Relaxed structures: WCu4Al3

The outermost plane of Al on both faces of a (110) film of WCu4Al3 was replaced by Ta, Ir or Pt. The film has 32 atoms in its cell. They relaxed, at the in-plane lattice that an earlier step gave it.

A (110) film of WCu4Al3, about 8 Å thick, relaxed in PBEsol:
32
Lattice="13.3341 0 0 0 3.9371 0 0 0 18.8488" pbc="T T F"
Al 0 1.969 6.289
Al 3.303 1.969 6.269
Al 10.031 1.969 6.269
Cu 1.648 0 6.475
Cu 11.686 0 6.475
Cu 4.781 0 6.55
Cu 8.553 0 6.55
W 6.667 1.969 6.742
Al 0 0 8.405
Al 3.178 0 8.422
W 6.667 0 8.382
Al 10.156 0 8.422
Cu 1.6 1.969 8.383
Cu 11.734 1.969 8.383
Cu 4.754 1.969 8.51
Cu 8.58 1.969 8.51
Cu 4.754 0 10.339
Cu 8.58 0 10.339
Al 0 1.969 10.444
Al 3.178 1.969 10.427
Al 10.156 1.969 10.427
Cu 1.6 0 10.466
Cu 11.734 0 10.466
W 6.667 1.969 10.467
W 6.667 0 12.107
Cu 4.781 1.969 12.298
Cu 8.553 1.969 12.298
Cu 1.648 1.969 12.374
Cu 11.686 1.969 12.374
Al 0 0 12.56
Al 3.303 0 12.58
Al 10.031 0 12.58

A (110) film of WCu4Al3, about 8 Å thick, relaxed in r2SCAN:
32
Lattice="13.3341 0 0 0 3.9371 0 0 0 18.8488" pbc="T T F"
Al 0 1.969 6.302
Al 3.287 1.969 6.276
Al 10.047 1.969 6.276
Cu 1.645 0 6.461
Cu 4.761 0 6.528
Cu 8.573 0 6.528
Cu 11.689 0 6.461
W 6.667 1.969 6.723
Al 0 0 8.398
Al 3.181 0 8.415
W 6.667 0 8.367
Al 10.153 0 8.415
Cu 1.604 1.969 8.395
Cu 11.73 1.969 8.395
Cu 4.747 1.969 8.505
Cu 8.587 1.969 8.505
Cu 4.747 0 10.344
Cu 8.587 0 10.344
Al 3.181 1.969 10.434
Al 10.153 1.969 10.434
Cu 1.604 0 10.453
Cu 11.73 0 10.453
Al 0 1.969 10.45
W 6.667 1.969 10.481
W 6.667 0 12.126
Cu 4.761 1.969 12.32
Cu 8.573 1.969 12.32
Cu 1.645 1.969 12.388
Cu 11.689 1.969 12.388
Al 0 0 12.547
Al 3.287 0 12.572
Al 10.047 0 12.572

A (110) film of WCu4Al3, about 8 Å thick, with Ta for the outermost Al, relaxed in PBEsol:
32
Lattice="13.3341 0 0 0 3.9371 0 0 0 19.3131" pbc="T T F"
Ta 0 1.969 6.434
Ta 3.265 1.969 6.452
Ta 10.069 1.969 6.452
Cu 1.602 0 6.744
Cu 11.732 0 6.744
Cu 4.859 0 6.794
Cu 8.476 0 6.794
W 6.667 1.969 7.021
Al 0 0 8.621
Al 3.187 0 8.587
Al 10.147 0 8.587
Cu 1.6 1.969 8.64
Cu 11.734 1.969 8.64
W 6.667 0 8.696
Cu 4.711 1.969 8.74
Cu 8.623 1.969 8.74
Cu 4.711 0 10.573
Cu 8.623 0 10.573
W 6.667 1.969 10.617
Cu 1.6 0 10.673
Cu 11.734 0 10.673
Al 0 1.969 10.693
Al 3.187 1.969 10.726
Al 10.147 1.969 10.726
W 6.667 0 12.292
Cu 4.859 1.969 12.519
Cu 8.476 1.969 12.519
Cu 1.602 1.969 12.569
Cu 11.732 1.969 12.569
Ta 0 0 12.879
Ta 3.265 0 12.861
Ta 10.069 0 12.861

A (110) film of WCu4Al3, about 8 Å thick, with Ta for the outermost Al, relaxed in r2SCAN:
32
Lattice="13.3341 0 0 0 3.9371 0 0 0 19.3131" pbc="T T F"
Ta 0 1.969 6.411
Ta 3.269 1.969 6.427
Ta 10.065 1.969 6.427
Cu 1.605 0 6.73
Cu 11.729 0 6.73
Cu 4.844 0 6.79
Cu 8.49 0 6.79
W 6.667 1.969 7.013
Al 0 0 8.611
Al 3.177 0 8.587
Al 10.157 0 8.587
Cu 1.593 1.969 8.636
Cu 11.741 1.969 8.636
W 6.667 0 8.691
Cu 4.696 1.969 8.736
Cu 8.638 1.969 8.736
Cu 4.696 0 10.577
Cu 8.638 0 10.577
W 6.667 1.969 10.622
Cu 1.593 0 10.677
Cu 11.741 0 10.677
Al 0 1.969 10.702
Al 3.177 1.969 10.726
Al 10.157 1.969 10.726
W 6.667 0 12.3
Cu 4.844 1.969 12.523
Cu 8.49 1.969 12.523
Cu 1.605 1.969 12.583
Cu 11.729 1.969 12.583
Ta 0 0 12.902
Ta 3.269 0 12.886
Ta 10.065 0 12.886

A (110) film of WCu4Al3, about 8 Å thick, with Ir for the outermost Al, relaxed in PBEsol:
32
Lattice="13.3341 0 0 0 3.9371 0 0 0 19.3131" pbc="T T F"
Cu 1.599 0 6.446
Cu 11.735 0 6.446
Cu 4.875 0 6.685
Cu 8.459 0 6.685
Ir 0 1.969 6.805
Ir 3.176 1.969 6.848
Ir 10.159 1.969 6.848
W 6.667 1.969 6.96
Al 0 0 8.374
Al 3.168 0 8.434
Al 10.167 0 8.434
W 6.667 0 8.596
Cu 4.816 1.969 8.843
Cu 8.518 1.969 8.843
Cu 1.572 1.969 8.893
Cu 11.763 1.969 8.893
Cu 1.572 0 10.42
Cu 11.763 0 10.42
Cu 4.816 0 10.47
Cu 8.518 0 10.47
W 6.667 1.969 10.717
Al 0 1.969 10.939
Al 3.168 1.969 10.879
Al 10.167 1.969 10.879
W 6.667 0 12.353
Ir 0 0 12.508
Ir 3.176 0 12.465
Ir 10.159 0 12.465
Cu 4.875 1.969 12.628
Cu 8.459 1.969 12.628
Cu 1.599 1.969 12.867
Cu 11.735 1.969 12.867

A (110) film of WCu4Al3, about 8 Å thick, with Ir for the outermost Al, relaxed in r2SCAN:
32
Lattice="13.3341 0 0 0 3.9371 0 0 0 19.3131" pbc="T T F"
Cu 1.602 0 6.437
Cu 11.732 0 6.437
Cu 4.874 0 6.655
Cu 8.46 0 6.655
Ir 0 1.969 6.797
Ir 3.186 1.969 6.827
Ir 10.148 1.969 6.827
W 6.667 1.969 6.945
Al 0 0 8.368
Al 3.172 0 8.419
Al 10.162 0 8.419
W 6.667 0 8.581
Cu 4.807 1.969 8.846
Cu 8.527 1.969 8.846
Cu 1.579 1.969 8.89
Cu 11.755 1.969 8.89
Cu 1.579 0 10.423
Cu 11.755 0 10.423
Cu 4.807 0 10.467
Cu 8.527 0 10.467
W 6.667 1.969 10.732
Al 0 1.969 10.945
Al 3.172 1.969 10.894
Al 10.162 1.969 10.894
W 6.667 0 12.368
Ir 0 0 12.516
Ir 3.186 0 12.486
Ir 10.148 0 12.486
Cu 4.874 1.969 12.658
Cu 8.46 1.969 12.658
Cu 1.602 1.969 12.876
Cu 11.732 1.969 12.876

A (110) film of WCu4Al3, about 8 Å thick, with Pt for the outermost Al, relaxed in PBEsol:
32
Lattice="13.3341 0 0 0 3.9371 0 0 0 19.3131" pbc="T T F"
Cu 1.606 0 6.47
Cu 11.729 0 6.47
Cu 4.94 0 6.672
Cu 8.395 0 6.672
Pt 0 1.969 6.849
Pt 3.228 1.969 6.82
Pt 10.106 1.969 6.82
W 6.667 1.969 6.961
Al 0 0 8.426
Al 3.214 0 8.419
Al 10.12 0 8.419
W 6.667 0 8.615
Cu 1.628 1.969 8.902
Cu 4.82 1.969 8.854
Cu 8.514 1.969 8.854
Cu 11.706 1.969 8.902
Cu 1.628 0 10.411
Cu 11.706 0 10.411
Cu 4.82 0 10.459
Cu 8.514 0 10.459
W 6.667 1.969 10.698
Al 0 1.969 10.887
Al 3.214 1.969 10.894
Al 10.12 1.969 10.894
W 6.667 0 12.352
Pt 0 0 12.464
Pt 3.228 0 12.493
Pt 10.106 0 12.493
Cu 4.94 1.969 12.641
Cu 8.395 1.969 12.641
Cu 1.606 1.969 12.843
Cu 11.729 1.969 12.843

A (110) film of WCu4Al3, about 8 Å thick, with Pt for the outermost Al, relaxed in r2SCAN:
32
Lattice="13.3341 0 0 0 3.9371 0 0 0 19.3131" pbc="T T F"
Cu 1.608 0 6.46
Cu 11.726 0 6.46
Cu 4.94 0 6.641
Cu 8.394 0 6.641
Pt 0 1.969 6.843
Pt 3.238 1.969 6.802
Pt 10.096 1.969 6.802
W 6.667 1.969 6.943
Al 0 0 8.427
Al 3.221 0 8.408
Al 10.114 0 8.408
W 6.667 0 8.599
Cu 1.637 1.969 8.9
Cu 4.813 1.969 8.857
Cu 8.521 1.969 8.857
Cu 11.698 1.969 8.9
Cu 1.637 0 10.413
Cu 11.698 0 10.413
Cu 4.813 0 10.457
Cu 8.521 0 10.457
W 6.667 1.969 10.714
Al 0 1.969 10.886
Al 3.221 1.969 10.905
Al 10.114 1.969 10.905
W 6.667 0 12.37
Pt 0 0 12.47
Pt 3.238 0 12.511
Pt 10.096 0 12.511
Cu 4.94 1.969 12.672
Cu 8.394 1.969 12.672
Cu 1.608 1.969 12.853
Cu 11.726 1.969 12.853
